Relaxed structures: Bi3Sb3Se2STe6

A uniaxial stress strained a sheet of Bi3Sb3Se2STe6 in its plane, at right angles to a shortest lattice vector. Positive strain is tensile. The atoms and the rest of the lattice relaxed, so that the only stress is the imposed one.

A sheet of Bi3Sb3Se2STe6, relaxed in PBE (GPAW):
15
Lattice="6.3956 -3.6925 0 0 7.385 0 0 0 20.3096" pbc="T T F"
Te 4.256 -2.457 6.539
Te 2.132 1.222 6.539
Te 0.007 4.928 6.539
Bi 0 2.462 8.343
Bi 4.264 2.462 8.343
Bi 2.132 -1.231 8.361
Te 6.378 -3.682 10.492
Te 4.281 0.01 10.492
Te 2.132 3.672 10.492
Sb 4.232 -2.443 12.515
Sb 2.132 1.194 12.515
Sb 0.032 4.942 12.515
S 2.132 -1.231 13.74
Se 0 2.462 13.918
Se 4.264 2.462 13.918

A sheet of Bi3Sb3Se2STe6, +1.5% uniaxial strain in its plane, at right angles to a shortest lattice vector, relaxed in PBE (GPAW):
15
Lattice="6.4915 -3.6746 0 0 7.3493 0 0 0 20.3096" pbc="T T F"
Te 4.319 -2.403 6.558
Te 2.164 1.26 6.556
Te 0.008 4.946 6.558
Bi 2.164 -1.209 8.368
Bi 0.003 2.471 8.353
Bi 4.324 2.471 8.353
Te 6.47 -3.661 10.494
Te 4.349 0.014 10.494
Te 2.164 3.661 10.484
Sb 2.164 1.14 12.512
Sb 0.025 4.88 12.505
Sb 4.302 4.88 12.505
S 2.164 6.11 13.721
Se 6.489 -1.255 13.899
Se 4.33 2.419 13.899

A sheet of Bi3Sb3Se2STe6, +3% uniaxial strain in its plane, at right angles to a shortest lattice vector, relaxed in PBE (GPAW):
15
Lattice="6.5874 -3.659 0 0 7.3181 0 0 0 20.3096" pbc="T T F"
Te 4.382 -2.35 6.579
Te 2.196 1.299 6.573
Te 0.009 4.968 6.579
Bi 2.196 -1.193 8.372
Bi 0.011 2.481 8.362
Bi 4.381 2.481 8.362
Te 6.563 -3.64 10.498
Te 4.417 0.019 10.498
Te 2.196 3.656 10.472
Sb 2.196 1.077 12.51
Sb 0.009 4.819 12.496
Sb 4.382 4.819 12.496
S 2.196 6.074 13.704
Se 6.573 -1.278 13.88
Se 4.406 2.381 13.88

A sheet of Bi3Sb3Se2STe6, +4.5% uniaxial strain in its plane, at right angles to a shortest lattice vector, relaxed in PBE (GPAW):
15
Lattice="6.6834 -3.6477 0 0 7.2953 0 0 0 20.3096" pbc="T T F"
Te 4.443 -2.306 6.597
Te 2.228 1.341 6.582
Te 0.012 4.99 6.597
Bi 2.228 -1.192 8.365
Bi 0.036 2.5 8.371
Bi 4.42 2.5 8.371
Te 2.228 3.654 10.432
Te 6.66 -3.623 10.51
Te 4.479 0.024 10.51
Sb 2.228 0.997 12.505
Sb 6.642 1.129 12.491
Sb 4.497 4.776 12.491
S 2.228 6.053 13.693
Se 6.617 -1.302 13.872
Se 4.521 2.345 13.872

A sheet of Bi3Sb3Se2STe6, +4.5% uniaxial strain in its plane, at right angles to a shortest lattice vector, other dimensions held, relaxed in PBE (GPAW):
15
Lattice="6.6834 -3.6925 0 0 7.3849 0 0 0 20.3096" pbc="T T F"
Te 4.443 -2.358 6.614
Te 2.228 1.337 6.6
Te 0.013 5.027 6.614
Bi 0.048 2.523 8.377
Bi 4.408 2.523 8.377
Bi 2.228 6.15 8.367
Te 2.228 3.702 10.414
Te 6.664 -3.661 10.516
Te 4.475 0.032 10.516
Sb 2.228 0.992 12.498
Sb 6.617 1.159 12.486
Sb 4.522 4.852 12.486
S 2.228 -1.227 13.679
Se 6.592 -1.294 13.858
Se 4.547 2.398 13.858
